Relaxed structures: V3Ni

In V3Ni, one Ni atom in 8 was replaced by Al or Mn. All runs used one cell of 32 atoms, in which the atoms and the lattice relaxed.

Al substituting for Ni in V3Ni (Pm-3n), 1 in 8, relaxed in r2SCAN:
{"group": "Im-3", "cell": {"a": 9.304}, "sites": [["Al", "2a", 0, 0, 0], ["Ni", "6b", 0, 0, 0.5], ["Ni", "8c", 0.25, 0.25, 0.25], ["V", "24g", 0, 0.1295, 0.2496], ["V", "24g", 0, 0.3778, 0.2513]]}

Al substituting for Ni in V3Ni (Pm-3n), 1 in 8, relaxed in PBEsol:
{"group": "Im-3", "cell": {"a": 9.25}, "sites": [["Al", "2a", 0, 0, 0], ["Ni", "6b", 0, 0, 0.5], ["Ni", "8c", 0.25, 0.25, 0.25], ["V", "24g", 0, 0.1292, 0.2504], ["V", "24g", 0, 0.377, 0.2513]]}

Al substituting for Ni in V3Ni (Pm-3n), 1 in 8, relaxed in r2SCAN+rVV10:
{"group": "Im-3", "cell": {"a": 9.28}, "sites": [["Al", "2a", 0, 0, 0], ["Ni", "6b", 0, 0, 0.5], ["Ni", "8c", 0.25, 0.25, 0.25], ["V", "24g", 0, 0.1294, 0.2498], ["V", "24g", 0, 0.3776, 0.2511]]}

Al substituting for Ni in V3Ni (Pm-3n), 1 in 8, relaxed in HSE06:
{"group": "Im-3", "cell": {"a": 9.264}, "sites": [["Al", "2a", 0, 0, 0], ["Ni", "6b", 0, 0, 0.5], ["Ni", "8c", 0.25, 0.25, 0.25], ["V", "24g", 0, 0.1306, 0.2452], ["V", "24g", 0, 0.3803, 0.2514]]}

Mn substituting for Ni in V3Ni (Pm-3n), 1 in 8, relaxed in r2SCAN:
{"group": "Im-3", "cell": {"a": 9.271}, "sites": [["Mn", "2a", 0, 0, 0], ["Ni", "6b", 0, 0, 0.5], ["Ni", "8c", 0.25, 0.25, 0.25], ["V", "24g", 0, 0.1253, 0.2478], ["V", "24g", 0, 0.3757, 0.2509]]}

Mn substituting for Ni in V3Ni (Pm-3n), 1 in 8, relaxed in PBEsol:
{"group": "Im-3", "cell": {"a": 9.219}, "sites": [["Mn", "2a", 0, 0, 0], ["Ni", "6b", 0, 0, 0.5], ["Ni", "8c", 0.25, 0.25, 0.25], ["V", "24g", 0, 0.125, 0.248], ["V", "24g", 0, 0.3756, 0.2508]]}

Mn substituting for Ni in V3Ni (Pm-3n), 1 in 8, relaxed in r2SCAN+rVV10:
{"group": "Im-3", "cell": {"a": 9.248}, "sites": [["Mn", "2a", 0, 0, 0], ["Ni", "6b", 0, 0, 0.5], ["Ni", "8c", 0.25, 0.25, 0.25], ["V", "24g", 0, 0.1252, 0.248], ["V", "24g", 0, 0.3756, 0.2508]]}

Mn substituting for Ni in V3Ni (Pm-3n), 1 in 8, relaxed in HSE06:
{"group": "Im-3", "cell": {"a": 9.228}, "sites": [["Mn", "2a", 0, 0, 0], ["Ni", "6b", 0, 0, 0.5], ["Ni", "8c", 0.25, 0.25, 0.25], ["V", "24g", 0, 0.1261, 0.2464], ["V", "24g", 0, 0.3763, 0.2509]]}
